Relaxed structures: In3Al3P5Sb

In In3Al3P5Sb, every P atom was replaced by N or As. Each began in the structure of In3Al3P5Sb, and the atoms and the lattice relaxed within its symmetry.

In3Al3P5Sb (P3m1), relaxed in MS-B86bl (VASP):
{"group": "P3m1", "cell": {"a": 4.1, "c": 20.35}, "sites": [["Al", "1a", 0, 0, 0.317], ["Al", "1c", "2/3", "1/3", 0.1652], ["Al", "1c", "2/3", "1/3", 0.6716], ["In", "1a", 0, 0, 0.8332], ["In", "1b", "1/3", "2/3", 0.0041], ["In", "1b", "1/3", "2/3", 0.5122], ["P", "1a", 0, 0, 0.959], ["P", "1b", "1/3", "2/3", 0.131], ["P", "1b", "1/3", "2/3", 0.6378], ["P", "1c", "2/3", "1/3", 0.2828], ["P", "1c", "2/3", "1/3", 0.7882], ["Sb", "1a", 0, 0, 0.448]]}

In3Al3N5Sb (P3m1), relaxed in PBEsol (VASP):
{"group": "P3m1", "cell": {"a": 3.245, "c": 19.93}, "sites": [["Al", "1a", 0, 0, 0.2663], ["Al", "1c", "2/3", "1/3", 0.1412], ["Al", "1c", "2/3", "1/3", 0.7119], ["In", "1a", 0, 0, 0.8508], ["In", "1b", "1/3", "2/3", 0.0035], ["In", "1b", "1/3", "2/3", 0.5731], ["N", "1a", 0, 0, 0.9581], ["N", "1b", "1/3", "2/3", 0.1135], ["N", "1b", "1/3", "2/3", 0.6849], ["N", "1c", "2/3", "1/3", 0.2368], ["N", "1c", "2/3", "1/3", 0.8059], ["Sb", "1a", 0, 0, 0.404]]}

In3Al3As5Sb (P3m1), relaxed in PBEsol (VASP):
{"group": "P3m1", "cell": {"a": 4.206, "c": 20.733}, "sites": [["Al", "1a", 0, 0, 0.3214], ["Al", "1c", "2/3", "1/3", 0.167], ["Al", "1c", "2/3", "1/3", 0.6688], ["As", "1a", 0, 0, 0.9591], ["As", "1b", "1/3", "2/3", 0.132], ["As", "1b", "1/3", "2/3", 0.6344], ["As", "1c", "2/3", "1/3", 0.2862], ["As", "1c", "2/3", "1/3", 0.7871], ["In", "1a", 0, 0, 0.8325], ["In", "1b", "1/3", "2/3", 0.0045], ["In", "1b", "1/3", "2/3", 0.5078], ["Sb", "1a", 0, 0, 0.4492]]}

In3Al3As5Sb (P3m1), relaxed in MS-B86bl (VASP):
{"group": "P3m1", "cell": {"a": 4.235, "c": 20.912}, "sites": [["Al", "1a", 0, 0, 0.3219], ["Al", "1c", "2/3", "1/3", 0.1672], ["Al", "1c", "2/3", "1/3", 0.669], ["As", "1a", 0, 0, 0.9589], ["As", "1b", "1/3", "2/3", 0.1318], ["As", "1b", "1/3", "2/3", 0.6341], ["As", "1c", "2/3", "1/3", 0.2862], ["As", "1c", "2/3", "1/3", 0.7871], ["In", "1a", 0, 0, 0.8326], ["In", "1b", "1/3", "2/3", 0.0041], ["In", "1b", "1/3", "2/3", 0.5074], ["Sb", "1a", 0, 0, 0.4497]]}

In3Al3As5Sb (P3m1), held on the lattice of In3Al3P5Sb, relaxed in r2SCAN (VASP):
{"group": "P3m1", "cell": {"a": 4.08, "c": 20.237}, "sites": [["Al", "1a", 0, 0, 0.3206], ["Al", "1c", "2/3", "1/3", 0.167], ["Al", "1c", "2/3", "1/3", 0.6684], ["As", "1a", 0, 0, 0.959], ["As", "1b", "1/3", "2/3", 0.1329], ["As", "1b", "1/3", "2/3", 0.635], ["As", "1c", "2/3", "1/3", 0.286], ["As", "1c", "2/3", "1/3", 0.7863], ["In", "1a", 0, 0, 0.8329], ["In", "1b", "1/3", "2/3", 0.0057], ["In", "1b", "1/3", "2/3", 0.5086], ["Sb", "1a", 0, 0, 0.4476]]}

In3Al3As5Sb (P3m1), held on the lattice of In3Al3P5Sb, relaxed in PBEsol (VASP):
{"group": "P3m1", "cell": {"a": 4.065, "c": 20.184}, "sites": [["Al", "1a", 0, 0, 0.3198], ["Al", "1c", "2/3", "1/3", 0.1667], ["Al", "1c", "2/3", "1/3", 0.6684], ["As", "1a", 0, 0, 0.9592], ["As", "1b", "1/3", "2/3", 0.1329], ["As", "1b", "1/3", "2/3", 0.6351], ["As", "1c", "2/3", "1/3", 0.286], ["As", "1c", "2/3", "1/3", 0.7865], ["In", "1a", 0, 0, 0.8333], ["In", "1b", "1/3", "2/3", 0.0059], ["In", "1b", "1/3", "2/3", 0.509], ["Sb", "1a", 0, 0, 0.4473]]}
